Relaxed structures: Ga4Al2PSb5

In Ga4Al2PSb5, every Ga atom was replaced by B or In. Each began in the structure of Ga4Al2PSb5, and the atoms and the lattice relaxed within its symmetry.

Ga4Al2PSb5 (P3m1), relaxed in r2SCAN+SOC (our DFT code):
{"group": "P3m1", "cell": {"a": 4.25, "c": 21.052}, "sites": [["Al", "1c", "2/3", "1/3", 0.1647], ["Al", "1c", "2/3", "1/3", 0.8217], ["Ga", "1b", "1/3", "2/3", 0.3366], ["Ga", "1b", "1/3", "2/3", 0.678], ["Ga", "1b", "1/3", "2/3", 0.9937], ["Ga", "1c", "2/3", "1/3", 0.5069], ["P", "1b", "1/3", "2/3", 0.7915], ["Sb", "1b", "1/3", "2/3", 0.1198], ["Sb", "1b", "1/3", "2/3", 0.4627], ["Sb", "1c", "2/3", "1/3", 0.2921], ["Sb", "1c", "2/3", "1/3", 0.6328], ["Sb", "1c", "2/3", "1/3", 0.9493]]}

Ga4Al2PSb5 (P3m1), relaxed in OFR2 (VASP):
{"group": "P3m1", "cell": {"a": 4.228, "c": 20.947}, "sites": [["Al", "1c", "2/3", "1/3", 0.1651], ["Al", "1c", "2/3", "1/3", 0.8212], ["Ga", "1b", "1/3", "2/3", 0.3373], ["Ga", "1b", "1/3", "2/3", 0.6775], ["Ga", "1b", "1/3", "2/3", 0.9934], ["Ga", "1c", "2/3", "1/3", 0.5071], ["P", "1b", "1/3", "2/3", 0.7911], ["Sb", "1b", "1/3", "2/3", 0.1195], ["Sb", "1b", "1/3", "2/3", 0.4631], ["Sb", "1c", "2/3", "1/3", 0.2928], ["Sb", "1c", "2/3", "1/3", 0.6327], ["Sb", "1c", "2/3", "1/3", 0.949]]}

Ga4Al2PSb5 (P3m1), relaxed in TPSSh (VASP):
{"group": "P3m1", "cell": {"a": 4.256, "c": 21.07}, "sites": [["Al", "1c", "2/3", "1/3", 0.1649], ["Al", "1c", "2/3", "1/3", 0.8219], ["Ga", "1b", "1/3", "2/3", 0.3366], ["Ga", "1b", "1/3", "2/3", 0.6776], ["Ga", "1b", "1/3", "2/3", 0.9937], ["Ga", "1c", "2/3", "1/3", 0.5066], ["P", "1b", "1/3", "2/3", 0.7914], ["Sb", "1b", "1/3", "2/3", 0.1199], ["Sb", "1b", "1/3", "2/3", 0.4628], ["Sb", "1c", "2/3", "1/3", 0.2922], ["Sb", "1c", "2/3", "1/3", 0.6328], ["Sb", "1c", "2/3", "1/3", 0.9494]]}

Ga4Al2PSb5 (P3m1), relaxed in LDA (CP2K):
{"group": "P3m1", "cell": {"a": 4.202, "c": 20.795}, "sites": [["Al", "1c", "2/3", "1/3", 0.1646], ["Al", "1c", "2/3", "1/3", 0.8215], ["Ga", "1b", "1/3", "2/3", 0.3366], ["Ga", "1b", "1/3", "2/3", 0.6779], ["Ga", "1b", "1/3", "2/3", 0.9935], ["Ga", "1c", "2/3", "1/3", 0.507], ["P", "1b", "1/3", "2/3", 0.7917], ["Sb", "1b", "1/3", "2/3", 0.1198], ["Sb", "1b", "1/3", "2/3", 0.4628], ["Sb", "1c", "2/3", "1/3", 0.2921], ["Sb", "1c", "2/3", "1/3", 0.633], ["Sb", "1c", "2/3", "1/3", 0.9492]]}

B4Al2PSb5 (P3m1), relaxed in PBEsol (our DFT code):
{"group": "P3m1", "cell": {"a": 3.771, "c": 19.348}, "sites": [["Al", "1c", "2/3", "1/3", 0.1769], ["Al", "1c", "2/3", "1/3", 0.8139], ["B", "1b", "1/3", "2/3", 0.3525], ["B", "1b", "1/3", "2/3", 0.666], ["B", "1b", "1/3", "2/3", 0.991], ["B", "1c", "2/3", "1/3", 0.5085], ["P", "1b", "1/3", "2/3", 0.769], ["Sb", "1b", "1/3", "2/3", 0.1084], ["Sb", "1b", "1/3", "2/3", 0.4705], ["Sb", "1c", "2/3", "1/3", 0.3144], ["Sb", "1c", "2/3", "1/3", 0.6263], ["Sb", "1c", "2/3", "1/3", 0.9526]]}

B4Al2PSb5 (P3m1), relaxed in r2SCAN+SOC (our DFT code):
{"group": "P3m1", "cell": {"a": 3.804, "c": 19.361}, "sites": [["Al", "1c", "2/3", "1/3", 0.1746], ["Al", "1c", "2/3", "1/3", 0.8144], ["B", "1b", "1/3", "2/3", 0.3513], ["B", "1b", "1/3", "2/3", 0.6668], ["B", "1b", "1/3", "2/3", 0.992], ["B", "1c", "2/3", "1/3", 0.5082], ["P", "1b", "1/3", "2/3", 0.7703], ["Sb", "1b", "1/3", "2/3", 0.1101], ["Sb", "1b", "1/3", "2/3", 0.4698], ["Sb", "1c", "2/3", "1/3", 0.3125], ["Sb", "1c", "2/3", "1/3", 0.6265], ["Sb", "1c", "2/3", "1/3", 0.9534]]}

B4Al2PSb5 (P3m1), relaxed in OFR2 (VASP):
{"group": "P3m1", "cell": {"a": 3.797, "c": 19.353}, "sites": [["Al", "1c", "2/3", "1/3", 0.1753], ["Al", "1c", "2/3", "1/3", 0.8145], ["B", "1b", "1/3", "2/3", 0.3512], ["B", "1b", "1/3", "2/3", 0.6668], ["B", "1b", "1/3", "2/3", 0.9915], ["B", "1c", "2/3", "1/3", 0.5082], ["P", "1b", "1/3", "2/3", 0.7705], ["Sb", "1b", "1/3", "2/3", 0.1098], ["Sb", "1b", "1/3", "2/3", 0.4699], ["Sb", "1c", "2/3", "1/3", 0.3126], ["Sb", "1c", "2/3", "1/3", 0.6266], ["Sb", "1c", "2/3", "1/3", 0.953]]}

B4Al2PSb5 (P3m1), relaxed in LDA (CP2K):
{"group": "P3m1", "cell": {"a": 3.753, "c": 19.148}, "sites": [["Al", "1c", "2/3", "1/3", 0.1756], ["Al", "1c", "2/3", "1/3", 0.8144], ["B", "1b", "1/3", "2/3", 0.3514], ["B", "1b", "1/3", "2/3", 0.6664], ["B", "1b", "1/3", "2/3", 0.9915], ["B", "1c", "2/3", "1/3", 0.5081], ["P", "1b", "1/3", "2/3", 0.7699], ["Sb", "1b", "1/3", "2/3", 0.1096], ["Sb", "1b", "1/3", "2/3", 0.47], ["Sb", "1c", "2/3", "1/3", 0.3132], ["Sb", "1c", "2/3", "1/3", 0.6264], ["Sb", "1c", "2/3", "1/3", 0.9531]]}

In4Al2PSb5 (P3m1), relaxed in r2SCAN+SOC (our DFT code):
{"group": "P3m1", "cell": {"a": 4.448, "c": 22.107}, "sites": [["Al", "1c", "2/3", "1/3", 0.1616], ["Al", "1c", "2/3", "1/3", 0.8258], ["In", "1b", "1/3", "2/3", 0.3312], ["In", "1b", "1/3", "2/3", 0.6832], ["In", "1b", "1/3", "2/3", 0.995], ["In", "1c", "2/3", "1/3", 0.507], ["P", "1b", "1/3", "2/3", 0.7996], ["Sb", "1b", "1/3", "2/3", 0.1233], ["Sb", "1b", "1/3", "2/3", 0.4589], ["Sb", "1c", "2/3", "1/3", 0.2829], ["Sb", "1c", "2/3", "1/3", 0.6344], ["Sb", "1c", "2/3", "1/3", 0.9469]]}

In4Al2PSb5 (P3m1), relaxed in OFR2 (VASP):
{"group": "P3m1", "cell": {"a": 4.423, "c": 21.963}, "sites": [["Al", "1c", "2/3", "1/3", 0.1617], ["Al", "1c", "2/3", "1/3", 0.8254], ["In", "1b", "1/3", "2/3", 0.3314], ["In", "1b", "1/3", "2/3", 0.683], ["In", "1b", "1/3", "2/3", 0.9949], ["In", "1c", "2/3", "1/3", 0.507], ["P", "1b", "1/3", "2/3", 0.7997], ["Sb", "1b", "1/3", "2/3", 0.1232], ["Sb", "1b", "1/3", "2/3", 0.459], ["Sb", "1c", "2/3", "1/3", 0.2832], ["Sb", "1c", "2/3", "1/3", 0.6344], ["Sb", "1c", "2/3", "1/3", 0.9468]]}

In4Al2PSb5 (P3m1), relaxed in LDA (CP2K):
{"group": "P3m1", "cell": {"a": 4.393, "c": 21.805}, "sites": [["Al", "1c", "2/3", "1/3", 0.1615], ["Al", "1c", "2/3", "1/3", 0.8255], ["In", "1b", "1/3", "2/3", 0.3313], ["In", "1b", "1/3", "2/3", 0.6831], ["In", "1b", "1/3", "2/3", 0.9949], ["In", "1c", "2/3", "1/3", 0.507], ["P", "1b", "1/3", "2/3", 0.8], ["Sb", "1b", "1/3", "2/3", 0.1233], ["Sb", "1b", "1/3", "2/3", 0.459], ["Sb", "1c", "2/3", "1/3", 0.283], ["Sb", "1c", "2/3", "1/3", 0.6345], ["Sb", "1c", "2/3", "1/3", 0.9468]]}

In4Al2PSb5 (P3m1), held on the lattice of Ga4Al2PSb5, relaxed in r2SCAN+SOC (our DFT code):
{"group": "P3m1", "cell": {"a": 4.25, "c": 21.052}, "sites": [["Al", "1c", "2/3", "1/3", 0.1601], ["Al", "1c", "2/3", "1/3", 0.8236], ["In", "1b", "1/3", "2/3", 0.3313], ["In", "1b", "1/3", "2/3", 0.6853], ["In", "1b", "1/3", "2/3", 0.9952], ["In", "1c", "2/3", "1/3", 0.5079], ["P", "1b", "1/3", "2/3", 0.8028], ["Sb", "1b", "1/3", "2/3", 0.1232], ["Sb", "1b", "1/3", "2/3", 0.4586], ["Sb", "1c", "2/3", "1/3", 0.2814], ["Sb", "1c", "2/3", "1/3", 0.635], ["Sb", "1c", "2/3", "1/3", 0.9453]]}

In4Al2PSb5 (P3m1), held on the lattice of Ga4Al2PSb5, relaxed in OFR2 (VASP):
{"group": "P3m1", "cell": {"a": 4.228, "c": 20.948}, "sites": [["Al", "1c", "2/3", "1/3", 0.16], ["Al", "1c", "2/3", "1/3", 0.823], ["In", "1b", "1/3", "2/3", 0.3315], ["In", "1b", "1/3", "2/3", 0.6856], ["In", "1b", "1/3", "2/3", 0.995], ["In", "1c", "2/3", "1/3", 0.5081], ["P", "1b", "1/3", "2/3", 0.8032], ["Sb", "1b", "1/3", "2/3", 0.1229], ["Sb", "1b", "1/3", "2/3", 0.4587], ["Sb", "1c", "2/3", "1/3", 0.2816], ["Sb", "1c", "2/3", "1/3", 0.6352], ["Sb", "1c", "2/3", "1/3", 0.945]]}

In4Al2PSb5 (P3m1), held on the lattice of Ga4Al2PSb5, relaxed in LDA (CP2K):
{"group": "P3m1", "cell": {"a": 4.202, "c": 20.797}, "sites": [["Al", "1c", "2/3", "1/3", 0.1596], ["Al", "1c", "2/3", "1/3", 0.8227], ["In", "1b", "1/3", "2/3", 0.3313], ["In", "1b", "1/3", "2/3", 0.6861], ["In", "1b", "1/3", "2/3", 0.9948], ["In", "1c", "2/3", "1/3", 0.5083], ["P", "1b", "1/3", "2/3", 0.8039], ["Sb", "1b", "1/3", "2/3", 0.1231], ["Sb", "1b", "1/3", "2/3", 0.4587], ["Sb", "1c", "2/3", "1/3", 0.2812], ["Sb", "1c", "2/3", "1/3", 0.6355], ["Sb", "1c", "2/3", "1/3", 0.9447]]}
